Relaxed structures: HfNb2Sb

The amount of Sn in HfNb2Sb was varied, by putting it in place of one Sb atom in cells of 72, 32 and 16 atoms. In each cell the atoms and the lattice relaxed.

HfNb2Sb (Cmcm), relaxed in PBEsol (our DFT code):
{"group": "Cmcm", "cell": {"a": 4.398, "b": 20.007, "c": 3.553}, "sites": [["Hf", "4c", 0, 0.1929, 0.75], ["Nb", "4c", 0, 0.0602, 0.25], ["Nb", "4c", 0, 0.4445, 0.25], ["Sb", "4c", 0, 0.3369, 0.75]]}

HfNb2Sb (Cmcm), relaxed in rev-vdW-DF2 (VASP):
{"group": "Cmcm", "cell": {"a": 4.435, "b": 20.073, "c": 3.573}, "sites": [["Hf", "4c", 0, 0.1922, 0.75], ["Nb", "4c", 0, 0.0601, 0.25], ["Nb", "4c", 0, 0.4446, 0.25], ["Sb", "4c", 0, 0.3365, 0.75]]}

HfNb2Sb (Cmcm), relaxed in r2SCAN+SOC (our DFT code):
{"group": "Cmcm", "cell": {"a": 4.397, "b": 20.208, "c": 3.609}, "sites": [["Hf", "4c", 0, 0.1938, 0.75], ["Nb", "4c", 0, 0.0602, 0.25], ["Nb", "4c", 0, 0.4441, 0.25], ["Sb", "4c", 0, 0.3373, 0.75]]}

HfNb2Sb (Cmcm), relaxed in MS0 (VASP):
{"group": "Cmcm", "cell": {"a": 4.398, "b": 20.102, "c": 3.567}, "sites": [["Hf", "4c", 0, 0.1937, 0.25], ["Nb", "4c", 0, 0.0606, 0.75], ["Nb", "4c", 0, 0.4441, 0.75], ["Sb", "4c", 0, 0.3371, 0.25]]}

HfNb2Sb (Cmcm), relaxed in HSE06 (our DFT code):
{"group": "Cmcm", "cell": {"a": 4.385, "b": 20.19, "c": 3.592}, "sites": [["Hf", "4c", 0, 0.1946, 0.75], ["Nb", "4c", 0, 0.06, 0.25], ["Nb", "4c", 0, 0.4443, 0.25], ["Sb", "4c", 0, 0.3383, 0.75]]}

Sn substituting for Sb in HfNb2Sb (Cmcm), 5.56% Sn, relaxed in r2SCAN (our DFT code):
{"group": "Amm2", "cell": {"a": 10.862, "b": 13.135, "c": 20.25}, "sites": [["Hf", "2a", 0, 0, 0.8596], ["Hf", "2b", 0.5, 0, 0.4727], ["Hf", "4c", 0.1669, 0, 0.473], ["Hf", "4c", 0.3334, 0, 0.8607], ["Hf", "4d", 0, 0.1671, 0.3607], ["Hf", "4e", 0.5, 0.1657, 0.9729], ["Hf", "8f", 0.1669, 0.1674, 0.9722], ["Hf", "8f", 0.3333, 0.1667, 0.3608], ["Nb", "2a", 0, 0, 0.223], ["Nb", "2a", 0, 0, 0.6063], ["Nb", "2b", 0.5, 0, 0.1104], ["Nb", "2b", 0.5, 0, 0.7268], ["Nb", "4c", 0.1668, 0, 0.7266], ["Nb", "4c", 0.1671, 0, 0.1112], ["Nb", "4c", 0.3332, 0, 0.2229], ["Nb", "4c", 0.3333, 0, 0.6064], ["Nb", "4d", 0, 0.1657, 0.1067], ["Nb", "4d", 0, 0.1666, 0.7226], ["Nb", "4e", 0.5, 0.1666, 0.2271], ["Nb", "4e", 0.5, 0.1669, 0.6106], ["Nb", "8f", 0.1667, 0.1671, 0.6105], ["Nb", "8f", 0.1668, 0.1667, 0.2272], ["Nb", "8f", 0.3334, 0.1664, 0.1065], ["Nb", "8f", 0.3336, 0.1667, 0.7226], ["Sb", "2b", 0.5, 0, 0.3295], ["Sb", "4c", 0.1665, 0, 0.3297], ["Sb", "4c", 0.3318, 0, 0.004], ["Sb", "4d", 0, 0.1668, 0.5039], ["Sb", "4e", 0.5, 0.1666, 0.8294], ["Sb", "8f", 0.1669, 0.1666, 0.8292], ["Sb", "8f", 0.3337, 0.1668, 0.5039], ["Sn", "2a", 0, 0, 0.0033]]}

Sn substituting for Sb in HfNb2Sb (Cmcm), 5.56% Sn, relaxed in PBEsol (our DFT code):
{"group": "Amm2", "cell": {"a": 10.655, "b": 13.198, "c": 20.008}, "sites": [["Hf", "2a", 0, 0, 0.8583], ["Hf", "2b", 0.5, 0, 0.4738], ["Hf", "4c", 0.167, 0, 0.4742], ["Hf", "4c", 0.3335, 0, 0.8594], ["Hf", "4d", 0, 0.1671, 0.3596], ["Hf", "4e", 0.5, 0.1657, 0.9739], ["Hf", "8f", 0.167, 0.1675, 0.9734], ["Hf", "8f", 0.3334, 0.1666, 0.3597], ["Nb", "2a", 0, 0, 0.2224], ["Nb", "2a", 0, 0, 0.6063], ["Nb", "2b", 0.5, 0, 0.1109], ["Nb", "2b", 0.5, 0, 0.7268], ["Nb", "4c", 0.1667, 0, 0.7267], ["Nb", "4c", 0.1669, 0, 0.1118], ["Nb", "4c", 0.3332, 0, 0.2223], ["Nb", "4c", 0.3333, 0, 0.6064], ["Nb", "4d", 0, 0.1657, 0.1065], ["Nb", "4d", 0, 0.1666, 0.722], ["Nb", "4e", 0.5, 0.1664, 0.2271], ["Nb", "4e", 0.5, 0.1671, 0.6113], ["Nb", "8f", 0.1667, 0.1671, 0.6112], ["Nb", "8f", 0.1668, 0.1666, 0.2272], ["Nb", "8f", 0.3333, 0.1663, 0.1064], ["Nb", "8f", 0.3335, 0.1668, 0.722], ["Sb", "2b", 0.5, 0, 0.33], ["Sb", "4c", 0.1665, 0, 0.3302], ["Sb", "4c", 0.3317, 0, 0.0035], ["Sb", "4d", 0, 0.1667, 0.5036], ["Sb", "4e", 0.5, 0.1667, 0.8298], ["Sb", "8f", 0.1669, 0.1667, 0.8296], ["Sb", "8f", 0.3338, 0.1668, 0.5036], ["Sn", "2a", 0, 0, 0.0025]]}

Sn substituting for Sb in HfNb2Sb (Cmcm), 12.5% Sn, relaxed in r2SCAN (our DFT code):
32
Lattice="-4.3866 0 7.2386 4.3868 0 7.2387 -2.1934 10.1122 -3.6194" pbc="T T T"
Nb -2.201 8.9 -2.713
Hf 0.001 3.916 0.907
Sb 0 6.819 0.928
Nb -2.193 8.897 0.905
Nb 0.003 1.22 2.716
Sb -2.195 3.294 2.713
Hf -2.213 6.195 2.712
Nb -4.388 8.975 2.713
Nb 0.001 8.993 2.711
Nb -2.195 1.132 4.522
Nb 2.195 1.132 4.527
Hf -4.387 3.922 4.524
Hf 0 3.895 4.524
Sb -4.387 6.823 4.524
Sn 0 6.801 4.524
Nb -2.186 8.9 4.522
Nb -0.003 1.22 6.332
Sb -2.195 3.293 6.333
Sb 2.195 3.294 6.335
Hf -2.213 6.193 6.336
Hf 2.213 6.195 6.336
Nb -4.386 8.975 6.335
Nb -0.001 8.993 6.337
Nb -2.193 1.132 8.143
Nb 2.193 1.132 8.144
Hf -0.001 3.916 8.142
Sb 0 6.819 8.12
Nb -2.193 8.896 8.143
Nb -0.003 1.219 9.952
Sb -2.191 3.293 9.954
Hf -2.174 6.193 9.951
Nb 0.003 1.219 13.573

Sn substituting for Sb in HfNb2Sb (Cmcm), 12.5% Sn, relaxed in PBEsol (our DFT code):
32
Lattice="-4.3933 0 7.1153 4.3942 0 7.1159 -2.1971 10.0079 -3.5579" pbc="T T T"
Nb -2.204 8.808 -2.666
Hf 0.003 3.859 0.892
Sb 0.001 6.741 0.918
Nb -2.197 8.805 0.889
Nb 0.003 1.206 2.67
Sb -2.2 3.269 2.666
Hf -2.222 6.149 2.664
Nb -4.395 8.892 2.663
Nb 0.002 8.909 2.668
Nb -2.199 1.112 4.443
Hf 0 3.835 4.447
Hf -4.393 3.869 4.447
Sb -4.393 6.749 4.447
Sn 0 6.72 4.447
Nb -2.189 8.808 4.445
Nb 2.199 1.112 4.452
Nb -0.003 1.206 6.225
Sb -2.199 3.265 6.224
Sb 2.2 3.269 6.229
Hf -2.221 6.145 6.228
Hf 2.222 6.149 6.23
Nb -4.392 8.892 6.23
Nb -0.001 8.909 6.227
Nb -2.196 1.112 8.005
Nb 2.197 1.113 8.005
Hf -0.003 3.859 8.002
Sb 0 6.741 7.976
Nb -2.196 8.804 8.005
Nb -0.002 1.206 9.782
Sb -2.193 3.265 9.786
Hf -2.171 6.145 9.781
Nb 0.004 1.206 13.343

Sn substituting for Sb in HfNb2Sb (Cmcm), 25% Sn, relaxed in r2SCAN (our DFT code):
16
Lattice="-4.3504 0.0031 3.6311 4.3504 -0.0031 3.6311 2.168 10.1677 0" pbc="T T T"
Hf 0.007 3.951 0.908
Nb 2.16 8.955 0.908
Nb 0 1.224 2.721
Sb -2.172 3.306 2.721
Sb 2.178 3.302 2.725
Hf 2.164 6.202 2.723
Nb -0.007 9.031 2.733
Nb 4.343 9.028 2.713
Nb -2.175 1.146 4.539
Nb 2.174 1.14 4.539
Hf 0.002 3.957 4.539
Sb -0.01 6.864 4.539
Sn 4.339 6.851 4.539
Nb 2.176 8.957 4.539
Nb 0 1.224 6.357
Hf 2.164 6.202 6.355

Sn substituting for Sb in HfNb2Sb (Cmcm), 25% Sn, relaxed in PBEsol (our DFT code):
16
Lattice="-4.3593 0.0008 3.5664 4.3593 -0.0008 3.5664 2.1777 10.0636 0" pbc="T T T"
Hf 0.008 3.892 0.892
Nb 2.17 8.861 0.892
Nb 0 1.212 2.673
Sb -2.179 3.278 2.669
Sb 2.181 3.277 2.68
Hf 2.176 6.156 2.673
Nb -0.002 8.948 2.683
Nb 4.358 8.947 2.667
Nb -2.18 1.126 4.458
Nb 2.179 1.121 4.458
Hf -0.005 3.902 4.458
Sb -0.001 6.787 4.458
Sn 4.354 6.774 4.458
Nb 2.185 8.863 4.458
Nb 0 1.212 6.243
Hf 2.176 6.156 6.243

Sn substituting for Sb in HfNb2Sb (Cmcm), 25% Sn, relaxed in rev-vdW-DF2 (VASP):
16
Lattice="-4.387 -0.0003 3.5881 4.387 0.0003 3.5881 2.1941 10.1067 0" pbc="T T T"
Hf 0.007 3.904 0.897
Nb 2.186 8.9 0.897
Nb 0 1.215 2.689
Sb -2.193 3.298 2.685
Sb 2.194 3.298 2.697
Hf 2.193 6.192 2.688
Nb 0.001 8.986 2.699
Nb 4.388 8.986 2.683
Nb -2.194 1.128 4.485
Nb 2.193 1.124 4.485
Hf -0.006 3.91 4.485
Sb 0.003 6.809 4.485
Sn 4.385 6.796 4.485
Nb 2.203 8.902 4.485
Nb 0 1.215 6.281
Hf 2.193 6.192 6.282

Sn substituting for Sb in HfNb2Sb (Cmcm), 25% Sn, relaxed in r2SCAN+SOC (our DFT code):
16
Lattice="-4.3484 0.0021 3.6326 4.3484 -0.0021 3.6326 2.1694 10.1634 0" pbc="T T T"
Hf 0.007 3.949 0.908
Nb 2.161 8.951 0.908
Nb 0 1.224 2.722
Sb -2.172 3.305 2.721
Sb 2.177 3.303 2.728
Hf 2.166 6.2 2.722
Nb -0.005 9.027 2.735
Nb 4.344 9.025 2.714
Nb -2.174 1.145 4.541
Nb 2.173 1.14 4.541
Hf 0 3.955 4.541
Sn 4.339 6.847 4.541
Sb -0.005 6.86 4.541
Nb 2.178 8.954 4.541
Nb 0 1.224 6.36
Hf 2.166 6.2 6.359

Sn substituting for Sb in HfNb2Sb (Cmcm), 25% Sn, relaxed in MS0 (VASP):
16
Lattice="-4.3466 0.0025 3.5909 4.3466 -0.0025 3.5909 2.1675 10.1118 0" pbc="T T T"
Hf 0.01 3.926 0.898
Nb 2.162 8.897 0.898
Nb 0 1.226 2.691
Sb -2.171 3.293 2.687
Sb 2.175 3.291 2.699
Hf 2.164 6.169 2.689
Nb -0.004 8.979 2.701
Nb 4.343 8.977 2.686
Nb -2.173 1.144 4.489
Nb 2.172 1.136 4.489
Hf -0.004 3.936 4.489
Sb -0.005 6.822 4.489
Sn 4.333 6.804 4.489
Nb 2.176 8.9 4.489
Nb 0 1.226 6.287
Hf 2.164 6.169 6.288

Sn substituting for Sb in HfNb2Sb (Cmcm), 25% Sn, relaxed in HSE06 (our DFT code):
16
Lattice="-4.3364 0.0008 3.6188 4.3364 -0.0008 3.6188 2.1664 10.1603 0" pbc="T T T"
Hf 0.001 3.963 0.905
Nb 2.16 8.955 0.905
Nb 0 1.219 2.713
Sb -2.168 3.281 2.714
Sb 2.168 3.28 2.714
Hf 2.166 6.179 2.713
Nb -0.001 9.03 2.727
Nb 4.335 9.03 2.702
Nb -2.169 1.137 4.524
Nb 2.167 1.135 4.524
Hf 0.001 3.97 4.524
Sb -0.001 6.879 4.524
Sn 4.334 6.867 4.524
Nb 2.174 8.958 4.524
Nb 0 1.219 6.334
Hf 2.166 6.179 6.334
